Crystal record: YRhAs (I41md)

This crystal was derived from LaRhAs (I41md) by replacing La by Y.

The geometry is from r2SCAN (VASP, 450 eV cutoff) under symmetry constraints. Single-point runs followed with LDA (GPAW). Values from PBEsol (VASP) and the machine-learned potential PET-OMat-S follow a separate relaxation.

Computing times, on virtual CPUs of a shared Intel Xeon server
Method | k-points | One run
r2SCAN (VASP) | 9×9×9 | not given
PBEsol (VASP) | 9×9×9 | not given
LDA (GPAW) | 9×9×9 | 6 min on 2 CPUs
LAK (VASP) | 9×9×9 | not given
PET-OMat-S | n/a | under 1 s on 1 CPU
One run is the wall time to compute the 6-atom cell from scratch, at fixed geometry with those k-points, plus any analysis of its bands, orbitals and charges, which differs between methods.

The density of states is a broadened average over interpolated bands, and can be 20% or more from the value at the Fermi level itself.

Property | r2SCAN | PBEsol | PET-OMat-S | LDA
Formation energy (eV/atom) | −1.239 | −1.106 | −1.068 | n/a
Volume per atom (Å³) | 19.89 | 19.44 | 20.25 | n/a
Bulk modulus (GPa) | n/a | n/a | 112 | n/a
Density of states within 0.4 eV of E_F (states/eV per atom) | 0.46 | 0.51 | n/a | 0.52

It has no band gap in r2SCAN, and the states at the Fermi level are mainly Rh d and Y d. Local-orbital vdW-DF2 in the program SIESTA disagrees on the volume per atom, giving 21.95 Å³.

At 0 K, PET-OMat-S finds no imaginary vibration in a supercell of 24 atoms.

The crystal is tetragonal (I41md). Its primitive cell in POSCAR format:
YRhAs
1.0
0 -3.974 0
-3.974 0 0
1.987 -1.987 -7.5556
As Rh Y
2 2 2
Direct
0.4978 0.5022 0.0044
0.2478 0.2522 0.5044
0.0878 0.4122 0.8244
0.3378 0.6622 0.3244
0.9185 0.0815 0.163
0.6685 0.8315 0.663